Relaxed structures: PtNi2Si2

In PtNi2Si2, every Ni atom was replaced by V, Co or Pd. Each began in the structure of PtNi2Si2, and the atoms and the lattice relaxed within its symmetry.

PtNi2Si2 (P4/mbm), relaxed in PBEsol:
{"group": "P4/mbm", "cell": {"a": 6.476, "c": 2.863}, "sites": [["Ni", "4g", 0.1393, 0.6393, 0], ["Pt", "2b", 0, 0, 0.5], ["Si", "4h", 0.1483, 0.3517, 0.5]]}

PtPd2Si2 (P4/mbm), relaxed in PBEsol:
{"group": "P4/mbm", "cell": {"a": 6.422, "c": 3.411}, "sites": [["Pd", "4g", 0.1516, 0.6516, 0], ["Pt", "2b", 0, 0, 0.5], ["Si", "4h", 0.1418, 0.3582, 0.5]]}

PtV2Si2 (P4/mbm), held on the lattice of PtNi2Si2, relaxed in r2SCAN:
{"group": "P4/mbm", "cell": {"a": 6.462, "c": 2.894}, "sites": [["Pt", "2b", 0, 0, 0.5], ["Si", "4h", 0.1272, 0.3728, 0.5], ["V", "4g", 0.1712, 0.6712, 0]]}

PtV2Si2 (P4/mbm), held on the lattice of PtNi2Si2, relaxed in PBEsol:
{"group": "P4/mbm", "cell": {"a": 6.476, "c": 2.863}, "sites": [["Pt", "2b", 0, 0, 0.5], ["Si", "4h", 0.1274, 0.3726, 0.5], ["V", "4g", 0.1705, 0.6705, 0]]}
